Relaxed structures: Nb2MoVS8

In Nb2MoVS8, one S atom in 24 (site 2 of 4) was replaced by P, Se or Br. All runs used one cell of 36 atoms, in which the atoms and the lattice relaxed.

Nb2MoVS8 (P-6m2), spin-polarized, relaxed in rVV10:
{"group": "P-6m2", "cell": {"a": 3.297, "c": 24.504}, "sites": [["Mo", "1c", "1/3", "2/3", 0], ["Nb", "2i", "2/3", "1/3", 0.2517], ["S", "2h", "1/3", "2/3", 0.1863], ["S", "2h", "1/3", "2/3", 0.3169], ["S", "2i", "2/3", "1/3", 0.0632], ["S", "2i", "2/3", "1/3", 0.4398], ["V", "1d", "1/3", "2/3", 0.5]]}

Nb2MoVS8 (P-6m2), spin-polarized, relaxed in r2SCAN+D3(BJ)-ATM:
{"group": "P-6m2", "cell": {"a": 3.263, "c": 24.61}, "sites": [["Mo", "1c", "1/3", "2/3", 0], ["Nb", "2i", "2/3", "1/3", 0.2515], ["S", "2h", "1/3", "2/3", 0.1872], ["S", "2h", "1/3", "2/3", 0.3157], ["S", "2i", "2/3", "1/3", 0.0619], ["S", "2i", "2/3", "1/3", 0.4408], ["V", "1d", "1/3", "2/3", 0.5]]}

Nb2MoVS8 (P-6m2), spin-polarized, relaxed in HSE06+D3(BJ):
{"group": "P-6m2", "cell": {"a": 3.203, "c": 23.593}, "sites": [["Mo", "1c", "1/3", "2/3", 0], ["Nb", "2i", "2/3", "1/3", 0.2513], ["S", "2h", "1/3", "2/3", 0.1842], ["S", "2h", "1/3", "2/3", 0.3184], ["S", "2i", "2/3", "1/3", 0.0644], ["S", "2i", "2/3", "1/3", 0.4387], ["V", "1d", "1/3", "2/3", 0.5]]}

P substituting for S (site 2 of 4) in Nb2MoVS8 (P-6m2), 1 in 24, spin-polarized, relaxed in r2SCAN+D3(BJ):
{"group": "P31m", "cell": {"a": 5.659, "c": 24.196}, "sites": [["Mo", "3c", 0, 0.3353, 0.002], ["Nb", "1a", 0, 0, 0.2501], ["Nb", "1a", 0, 0, 0.7495], ["Nb", "2b", "1/3", "2/3", 0.2496], ["Nb", "2b", "1/3", "2/3", 0.7496], ["P", "1a", 0, 0, 0.0635], ["S", "1a", 0, 0, 0.4389], ["S", "1a", 0, 0, 0.5591], ["S", "1a", 0, 0, 0.9396], ["S", "2b", "1/3", "2/3", 0.0644], ["S", "2b", "1/3", "2/3", 0.4389], ["S", "2b", "1/3", "2/3", 0.5591], ["S", "2b", "1/3", "2/3", 0.9389], ["S", "3c", 0, 0.3324, 0.1844], ["S", "3c", 0, 0.3332, 0.8148], ["S", "3c", 0, 0.3334, 0.6843], ["S", "3c", 0, 0.3338, 0.315], ["V", "3c", 0, 0.3333, 0.499]]}

P substituting for S (site 2 of 4) in Nb2MoVS8 (P-6m2), 1 in 24, spin-polarized, relaxed in rVV10:
{"group": "P31m", "cell": {"a": 5.73, "c": 24.282}, "sites": [["Mo", "3c", 0, 0.3352, 0.0013], ["Nb", "1a", 0, 0, 0.2512], ["Nb", "1a", 0, 0, 0.7487], ["Nb", "2b", "1/3", "2/3", 0.2504], ["Nb", "2b", "1/3", "2/3", 0.7489], ["P", "1a", 0, 0, 0.0637], ["S", "1a", 0, 0, 0.439], ["S", "1a", 0, 0, 0.5602], ["S", "1a", 0, 0, 0.9381], ["S", "2b", "1/3", "2/3", 0.0644], ["S", "2b", "1/3", "2/3", 0.439], ["S", "2b", "1/3", "2/3", 0.5602], ["S", "2b", "1/3", "2/3", 0.9374], ["S", "3c", 0, 0.3324, 0.1848], ["S", "3c", 0, 0.3331, 0.8146], ["S", "3c", 0, 0.3335, 0.6831], ["S", "3c", 0, 0.3338, 0.3161], ["V", "3c", 0, 0.3333, 0.4997]]}

P substituting for S (site 2 of 4) in Nb2MoVS8 (P-6m2), 1 in 24, spin-polarized, relaxed in r2SCAN+D3(BJ)-ATM:
{"group": "P31m", "cell": {"a": 5.668, "c": 24.439}, "sites": [["Mo", "3c", 0, 0.3352, 0.0021], ["Nb", "1a", 0, 0, 0.2497], ["Nb", "1a", 0, 0, 0.7495], ["Nb", "2b", "1/3", "2/3", 0.2493], ["Nb", "2b", "1/3", "2/3", 0.7496], ["P", "1a", 0, 0, 0.063], ["S", "1a", 0, 0, 0.4397], ["S", "1a", 0, 0, 0.5587], ["S", "1a", 0, 0, 0.9403], ["S", "2b", "1/3", "2/3", 0.0639], ["S", "2b", "1/3", "2/3", 0.4397], ["S", "2b", "1/3", "2/3", 0.5587], ["S", "2b", "1/3", "2/3", 0.9397], ["S", "3c", 0, 0.3326, 0.1848], ["S", "3c", 0, 0.3332, 0.8141], ["S", "3c", 0, 0.3334, 0.6849], ["S", "3c", 0, 0.3337, 0.314], ["V", "3c", 0, 0.3333, 0.4992]]}

P substituting for S (site 2 of 4) in Nb2MoVS8 (P-6m2), 1 in 24, spin-polarized, relaxed in HSE06+D3(BJ):
{"group": "P31m", "cell": {"a": 5.563, "c": 23.391}, "sites": [["Mo", "3c", 0, 0.3349, 0.0024], ["Nb", "1a", 0, 0, 0.2492], ["Nb", "1a", 0, 0, 0.7501], ["Nb", "2b", "1/3", "2/3", 0.2486], ["Nb", "2b", "1/3", "2/3", 0.7502], ["P", "1a", 0, 0, 0.0666], ["S", "1a", 0, 0, 0.4371], ["S", "1a", 0, 0, 0.5607], ["S", "1a", 0, 0, 0.9381], ["S", "2b", "1/3", "2/3", 0.0666], ["S", "2b", "1/3", "2/3", 0.4371], ["S", "2b", "1/3", "2/3", 0.5607], ["S", "2b", "1/3", "2/3", 0.9374], ["S", "3c", 0, 0.332, 0.1813], ["S", "3c", 0, 0.3331, 0.8176], ["S", "3c", 0, 0.3334, 0.6825], ["S", "3c", 0, 0.3337, 0.3163], ["V", "3c", 0, 0.3333, 0.4989]]}

Se substituting for S (site 2 of 4) in Nb2MoVS8 (P-6m2), 1 in 24, spin-polarized, relaxed in r2SCAN+D3(BJ):
{"group": "P31m", "cell": {"a": 5.652, "c": 24.443}, "sites": [["Mo", "3c", 0, 0.3375, 0.9983], ["Nb", "1a", 0, 0, 0.2526], ["Nb", "1a", 0, 0, 0.7479], ["Nb", "2b", "1/3", "2/3", 0.2527], ["Nb", "2b", "1/3", "2/3", 0.7479], ["S", "1a", 0, 0, 0.4408], ["S", "1a", 0, 0, 0.5598], ["S", "1a", 0, 0, 0.9374], ["S", "2b", "1/3", "2/3", 0.0607], ["S", "2b", "1/3", "2/3", 0.4408], ["S", "2b", "1/3", "2/3", 0.5598], ["S", "2b", "1/3", "2/3", 0.9357], ["S", "3c", 0, 0.3332, 0.8126], ["S", "3c", 0, 0.3333, 0.3172], ["S", "3c", 0, 0.3334, 0.6833], ["S", "3c", 0, 0.3338, 0.1879], ["Se", "1a", 0, 0, 0.0669], ["V", "3c", 0, 0.3333, 0.5003]]}

Se substituting for S (site 2 of 4) in Nb2MoVS8 (P-6m2), 1 in 24, spin-polarized, relaxed in rVV10:
{"group": "P31m", "cell": {"a": 5.721, "c": 24.572}, "sites": [["Mo", "3c", 0, 0.3376, 0.9981], ["Nb", "1a", 0, 0, 0.2529], ["Nb", "1a", 0, 0, 0.7477], ["Nb", "2b", "1/3", "2/3", 0.2529], ["Nb", "2b", "1/3", "2/3", 0.7478], ["S", "1a", 0, 0, 0.4404], ["S", "1a", 0, 0, 0.5604], ["S", "1a", 0, 0, 0.9367], ["S", "2b", "1/3", "2/3", 0.0611], ["S", "2b", "1/3", "2/3", 0.4404], ["S", "2b", "1/3", "2/3", 0.5604], ["S", "2b", "1/3", "2/3", 0.9348], ["S", "3c", 0, 0.3332, 0.8129], ["S", "3c", 0, 0.3333, 0.3178], ["S", "3c", 0, 0.3334, 0.6828], ["S", "3c", 0, 0.3337, 0.1877], ["Se", "1a", 0, 0, 0.0678], ["V", "3c", 0, 0.3333, 0.5004]]}

Se substituting for S (site 2 of 4) in Nb2MoVS8 (P-6m2), 1 in 24, spin-polarized, relaxed in r2SCAN+D3(BJ)-ATM:
{"group": "P31m", "cell": {"a": 5.661, "c": 24.676}, "sites": [["Mo", "3c", 0, 0.3375, 0.9983], ["Nb", "1a", 0, 0, 0.2526], ["Nb", "1a", 0, 0, 0.748], ["Nb", "2b", "1/3", "2/3", 0.2527], ["Nb", "2b", "1/3", "2/3", 0.748], ["S", "1a", 0, 0, 0.4413], ["S", "1a", 0, 0, 0.5593], ["S", "1a", 0, 0, 0.938], ["S", "2b", "1/3", "2/3", 0.06], ["S", "2b", "1/3", "2/3", 0.4413], ["S", "2b", "1/3", "2/3", 0.5593], ["S", "2b", "1/3", "2/3", 0.9362], ["S", "3c", 0, 0.3332, 0.3166], ["S", "3c", 0, 0.3333, 0.8121], ["S", "3c", 0, 0.3334, 0.684], ["S", "3c", 0, 0.3337, 0.1886], ["Se", "1a", 0, 0, 0.0662], ["V", "3c", 0, 0.3333, 0.5003]]}

Se substituting for S (site 2 of 4) in Nb2MoVS8 (P-6m2), 1 in 24, spin-polarized, relaxed in HSE06+D3(BJ):
{"group": "P31m", "cell": {"a": 5.557, "c": 23.654}, "sites": [["Mo", "3c", 0, 0.3374, 0.9984], ["Nb", "1a", 0, 0, 0.2522], ["Nb", "1a", 0, 0, 0.7483], ["Nb", "2b", "1/3", "2/3", 0.2524], ["Nb", "2b", "1/3", "2/3", 0.7483], ["S", "1a", 0, 0, 0.4391], ["S", "1a", 0, 0, 0.5613], ["S", "1a", 0, 0, 0.9355], ["S", "2b", "1/3", "2/3", 0.0627], ["S", "2b", "1/3", "2/3", 0.439], ["S", "2b", "1/3", "2/3", 0.5613], ["S", "2b", "1/3", "2/3", 0.9339], ["S", "3c", 0, 0.3332, 0.3191], ["S", "3c", 0, 0.3332, 0.8152], ["S", "3c", 0, 0.3334, 0.6815], ["S", "3c", 0, 0.3341, 0.1854], ["Se", "1a", 0, 0, 0.0689], ["V", "3c", 0, 0.3333, 0.5002]]}

Br substituting for S (site 2 of 4) in Nb2MoVS8 (P-6m2), 1 in 24, spin-polarized, relaxed in r2SCAN+D3(BJ):
{"group": "P31m", "cell": {"a": 5.661, "c": 24.236}, "sites": [["Br", "1a", 0, 0, 0.0711], ["Mo", "3c", 0, 0.3433, 0.9987], ["Nb", "1a", 0, 0, 0.2516], ["Nb", "1a", 0, 0, 0.7487], ["Nb", "2b", "1/3", "2/3", 0.2517], ["Nb", "2b", "1/3", "2/3", 0.7488], ["S", "1a", 0, 0, 0.4399], ["S", "1a", 0, 0, 0.5599], ["S", "1a", 0, 0, 0.9387], ["S", "2b", "1/3", "2/3", 0.0611], ["S", "2b", "1/3", "2/3", 0.4399], ["S", "2b", "1/3", "2/3", 0.5599], ["S", "2b", "1/3", "2/3", 0.9349], ["S", "3c", 0, 0.3332, 0.8141], ["S", "3c", 0, 0.3332, 0.3163], ["S", "3c", 0, 0.3334, 0.684], ["S", "3c", 0, 0.3343, 0.1862], ["V", "3c", 0, 0.3333, 0.4999]]}

Br substituting for S (site 2 of 4) in Nb2MoVS8 (P-6m2), 1 in 24, spin-polarized, relaxed in rVV10:
{"group": "P31m", "cell": {"a": 5.728, "c": 24.365}, "sites": [["Br", "1a", 0, 0, 0.0723], ["Mo", "3c", 0, 0.3439, 0.9984], ["Nb", "1a", 0, 0, 0.2518], ["Nb", "1a", 0, 0, 0.7486], ["Nb", "2b", "1/3", "2/3", 0.2519], ["Nb", "2b", "1/3", "2/3", 0.7486], ["S", "1a", 0, 0, 0.4397], ["S", "1a", 0, 0, 0.5605], ["S", "1a", 0, 0, 0.9378], ["S", "2b", "1/3", "2/3", 0.0618], ["S", "2b", "1/3", "2/3", 0.4397], ["S", "2b", "1/3", "2/3", 0.5605], ["S", "2b", "1/3", "2/3", 0.9337], ["S", "3c", 0, 0.3332, 0.3169], ["S", "3c", 0, 0.3332, 0.8144], ["S", "3c", 0, 0.3334, 0.6834], ["S", "3c", 0, 0.3342, 0.1859], ["V", "3c", 0, 0.3333, 0.5001]]}

Br substituting for S (site 2 of 4) in Nb2MoVS8 (P-6m2), 1 in 24, spin-polarized, relaxed in r2SCAN+D3(BJ)-ATM:
{"group": "P31m", "cell": {"a": 5.671, "c": 24.45}, "sites": [["Br", "1a", 0, 0, 0.0706], ["Mo", "3c", 0, 0.3433, 0.9987], ["Nb", "1a", 0, 0, 0.2514], ["Nb", "1a", 0, 0, 0.7488], ["Nb", "2b", "1/3", "2/3", 0.2516], ["Nb", "2b", "1/3", "2/3", 0.7489], ["S", "1a", 0, 0, 0.4404], ["S", "1a", 0, 0, 0.5594], ["S", "1a", 0, 0, 0.9394], ["S", "2b", "1/3", "2/3", 0.0605], ["S", "2b", "1/3", "2/3", 0.4404], ["S", "2b", "1/3", "2/3", 0.5594], ["S", "2b", "1/3", "2/3", 0.9355], ["S", "3c", 0, 0.3332, 0.8136], ["S", "3c", 0, 0.3332, 0.3156], ["S", "3c", 0, 0.3334, 0.6847], ["S", "3c", 0, 0.3341, 0.1867], ["V", "3c", 0, 0.3333, 0.4999]]}

Br substituting for S (site 2 of 4) in Nb2MoVS8 (P-6m2), 1 in 24, spin-polarized, relaxed in HSE06+D3(BJ):
{"group": "P31m", "cell": {"a": 5.56, "c": 23.437}, "sites": [["Br", "1a", 0, 0, 0.0722], ["Mo", "3c", 0, 0.3423, 0.9986], ["Nb", "1a", 0, 0, 0.2517], ["Nb", "1a", 0, 0, 0.7487], ["Nb", "2b", "1/3", "2/3", 0.2518], ["Nb", "2b", "1/3", "2/3", 0.7488], ["S", "1a", 0, 0, 0.4383], ["S", "1a", 0, 0, 0.5616], ["S", "1a", 0, 0, 0.9361], ["S", "2b", "1/3", "2/3", 0.0633], ["S", "2b", "1/3", "2/3", 0.4383], ["S", "2b", "1/3", "2/3", 0.5616], ["S", "2b", "1/3", "2/3", 0.9329], ["S", "3c", 0, 0.3331, 0.8164], ["S", "3c", 0, 0.3333, 0.6817], ["S", "3c", 0, 0.3335, 0.3186], ["S", "3c", 0, 0.335, 0.184], ["V", "3c", 0, 0.3333, 0.4999]]}
